Relaxed structures: Cu2CdGeTe4

A uniaxial stress strained Cu2CdGeTe4 along [001]. Positive strain is tensile. The atoms and the rest of the lattice relaxed, so that the only stress is the imposed one.

Cu2CdGeTe4 (I-42m), -1% uniaxial strain along [001], relaxed in r2SCAN (VASP):
{"group": "I-42m", "cell": {"a": 6.207, "c": 11.875}, "sites": [["Cd", "2a", 0, 0, 0], ["Cu", "4d", 0, 0.5, 0.25], ["Ge", "2b", 0, 0, 0.5], ["Te", "8i", 0.2354, 0.2354, 0.6379]]}

Cu2CdGeTe4 (I-42m), -1% uniaxial strain along [001], relaxed in PBEsol (GPAW):
{"group": "I-42m", "cell": {"a": 6.145, "c": 11.779}, "sites": [["Cd", "2a", 0, 0, 0], ["Cu", "4d", 0, 0.5, 0.25], ["Ge", "2b", 0, 0, 0.5], ["Te", "8i", 0.2377, 0.2377, 0.6388]]}

Cu2CdGeTe4 (I-42m), -1% uniaxial strain along [001], relaxed in GAM (VASP):
{"group": "I-42m", "cell": {"a": 6.409, "c": 12.278}, "sites": [["Cd", "2a", 0, 0, 0], ["Cu", "4d", 0, 0.5, 0.25], ["Ge", "2b", 0, 0, 0.5], ["Te", "8i", 0.2328, 0.2328, 0.6354]]}

Cu2CdGeTe4 (I-42m), +1% uniaxial strain along [001], relaxed in r2SCAN (VASP):
{"group": "I-42m", "cell": {"a": 6.161, "c": 12.115}, "sites": [["Cd", "2a", 0, 0, 0], ["Cu", "4d", 0, 0.5, 0.25], ["Ge", "2b", 0, 0, 0.5], ["Te", "8i", 0.2357, 0.2357, 0.6373]]}

Cu2CdGeTe4 (I-42m), +1% uniaxial strain along [001], relaxed in PBEsol (GPAW):
{"group": "I-42m", "cell": {"a": 6.098, "c": 12.017}, "sites": [["Cd", "2a", 0, 0, 0], ["Cu", "4d", 0, 0.5, 0.25], ["Ge", "2b", 0, 0, 0.5], ["Te", "8i", 0.2379, 0.2379, 0.6383]]}

Cu2CdGeTe4 (I-42m), +1% uniaxial strain along [001], relaxed in GAM (VASP):
{"group": "I-42m", "cell": {"a": 6.365, "c": 12.526}, "sites": [["Cd", "2a", 0, 0, 0], ["Cu", "4d", 0, 0.5, 0.25], ["Ge", "2b", 0, 0, 0.5], ["Te", "8i", 0.2331, 0.2331, 0.6347]]}

Cu2CdGeTe4 (I-42m), +2% uniaxial strain along [001], relaxed in r2SCAN (VASP):
{"group": "I-42m", "cell": {"a": 6.139, "c": 12.235}, "sites": [["Cd", "2a", 0, 0, 0], ["Cu", "4d", 0, 0.5, 0.25], ["Ge", "2b", 0, 0, 0.5], ["Te", "8i", 0.2358, 0.2358, 0.637]]}

Cu2CdGeTe4 (I-42m), +2% uniaxial strain along [001], relaxed in PBEsol (GPAW):
{"group": "I-42m", "cell": {"a": 6.076, "c": 12.136}, "sites": [["Cd", "2a", 0, 0, 0], ["Cu", "4d", 0, 0.5, 0.25], ["Ge", "2b", 0, 0, 0.5], ["Te", "8i", 0.238, 0.238, 0.638]]}

Cu2CdGeTe4 (I-42m), +2% uniaxial strain along [001], relaxed in GAM (VASP):
{"group": "I-42m", "cell": {"a": 6.345, "c": 12.65}, "sites": [["Cd", "2a", 0, 0, 0], ["Cu", "4d", 0, 0.5, 0.25], ["Ge", "2b", 0, 0, 0.5], ["Te", "8i", 0.2332, 0.2332, 0.6343]]}

Cu2CdGeTe4 (I-42m), +2% uniaxial strain along [001], other dimensions held, relaxed in r2SCAN (VASP):
{"group": "I-42m", "cell": {"a": 6.184, "c": 12.235}, "sites": [["Cd", "2a", 0, 0, 0], ["Cu", "4d", 0, 0.5, 0.25], ["Ge", "2b", 0, 0, 0.5], ["Te", "8i", 0.2356, 0.2356, 0.6371]]}

Cu2CdGeTe4 (I-42m), +2% uniaxial strain along [001], other dimensions held, relaxed in PBEsol (GPAW):
{"group": "I-42m", "cell": {"a": 6.121, "c": 12.136}, "sites": [["Cd", "2a", 0, 0, 0], ["Cu", "4d", 0, 0.5, 0.25], ["Ge", "2b", 0, 0, 0.5], ["Te", "8i", 0.2378, 0.2378, 0.6381]]}

Cu2CdGeTe4 (I-42m), +2% uniaxial strain along [001], other dimensions held, relaxed in GAM (VASP):
{"group": "I-42m", "cell": {"a": 6.387, "c": 12.65}, "sites": [["Cd", "2a", 0, 0, 0], ["Cu", "4d", 0, 0.5, 0.25], ["Ge", "2b", 0, 0, 0.5], ["Te", "8i", 0.233, 0.233, 0.6343]]}
